Computed properties of HfZrWMo3 (R3m)

The starting structure is that of HfMo2 (Fd-3m), with 1/4 of the Mo replaced by W and 1/2 of the Hf replaced by Zr in one ordered arrangement.

The geometry is from PBEsol (420 eV cutoff) under symmetry constraints. Values from the machine-learned potential PET-OMat-S follow a separate relaxation.

Computing times, on virtual CPUs of a shared Intel Xeon (Granite Rapids) server
Method | k-points | One run
PBEsol | 9×9×9 | 2.3 min on 1 CPU
r2SCAN | 9×9×9 | 2.4 min on 1 CPU
PET-OMat-S | n/a | under 1 s on 1 CPU
One run is the wall time to compute the 6-atom cell from scratch, at fixed geometry with those k-points, plus any analysis of its bands, orbitals and charges, which differs between methods.

The density of states is a broadened average over interpolated bands, and can be 20% or more from the value at the Fermi level itself.

The crystal is trigonal (R3m). Its primitive cell in POSCAR format:
HfZrWMo3
1.0
2.6537 -1.5321 -4.3676
-2.6537 -1.5321 -4.3676
0 3.0643 -4.3676
Zr Mo Hf W
1 3 1 1
Direct
0.7501 0.7501 0.7501
0.375 0.875 0.375
0.375 0.375 0.875
0.875 0.375 0.375
0.9999 0.9999 0.9999
0.375 0.375 0.375

At 0 K, PBEsol finds no imaginary vibration at the zone centre.

Property | Method and value
Formation energy (eV/atom) | PBEsol gives −0.145, PET-OMat-S gives −0.143
Volume per atom (Å³) | PBEsol gives 17.76, PET-OMat-S gives 18.31
Bulk modulus (GPa) | PET-OMat-S gives 194
Density of states at E_F (states/eV per atom) | PBEsol gives 0.51
Highest phonon at Γ (cm⁻¹) | PBEsol gives 329, PET-OMat-S gives 323

It has no band gap in PBEsol.